Trigonal Gd2PtAl6Si4 from first principles

The starting structure is Materials Project mp-637030.

Method
VASP relaxed the atoms and the lattice in PBE+U, with PBE PAW potentials (Al, Si, Gd, Pt), a 520 eV cutoff, Gaussian smearing of 0.1 eV, U = 6 eV on Gd f and 7×7×7 k-points along the computed cell's own vectors. The spins are collinear and spin–orbit coupling is left out, so no moment has an orbital part. An atom's moment is the part within a sphere round it, so the atoms' moments needn't add up to the cell's. In a test, a search of spin orders like the one below ended with antiparallel spins for three in four known antiferromagnets, and with parallel ones for seven in eight ferromagnets.

Computing times, on virtual CPUs of a shared Intel Xeon server
Method | k-points | Work | Runs | Total CPU time
PBE+U (VASP) | 7×7×7 | 1 cell of 13 atoms, relaxed | 8 | 31 h
A total includes any relaxation, mostly from another method's geometry, and further runs for band edges, spin states, other properties or references, whose cells and meshes can differ.

The PBE+U formation energy is against the pure elements, each relaxed by the same method, and has no fitted corrections. In a test on known compounds, such values lay typically 0.05 eV per atom from measured enthalpies, and over 0.18 in one case of ten. It doesn't show whether the crystal is stable against other compounds.

Results
Property | Method and value
Net spin moment of the 13-atom cell | PBE+U gives 14.28 μB
Formation energy | PBE+U gives −0.516 eV/atom
Volume | PBE+U gives 19.82 Å³ per atom

In PBE+U the state given has parallel spins, and no gap or one of under 0.1 eV. Its spins started with sizes of 7 μB on Gd. The crystal was first relaxed from a start with parallel spins, and two other patterns of signs were then tried at that geometry. The first state is the one given. The nearest other had antiparallel spins that cancel, and lay within 1 meV per atom of Gd of it, above or below. So small a difference leaves the true order open. The relaxation kept the symmetry of the atoms and their starting spins. Any distortions of under 0.02 Å were then averaged out.

Structure
The crystal is trigonal, R-3m (No. 166, hexagonal axes), with a = 4.172 Å, c = 51.283 Å. These and the sites are of the conventional cell, and the computed one has 13 atoms.

Element | Site | Position | Spin moment in PBE+U (μB)
Al | 6c | 0, 0, 0.3177 | 0.00
Al | 6c | 0, 0, 0.0499 | −0.01
Al | 6c | 0, 0, 0.1850 | 0.00
Si | 6c | 0, 0, 0.1352 | −0.02
Si | 6c | 0, 0, 0.2666 | −0.02
Gd | 6c | 0, 0, 0.4339 | 6.92
Pt | 3a | 0, 0, 0 | −0.01

Experiment
The measured lattice constant a is 4.1623 Å at 293 K (Latturner et al., 2003), while PBE+U gives 4.172 Å. The measured lattice constant c is 51.048 Å at 293 K (Latturner et al., 2003), while PBE+U gives 51.283 Å.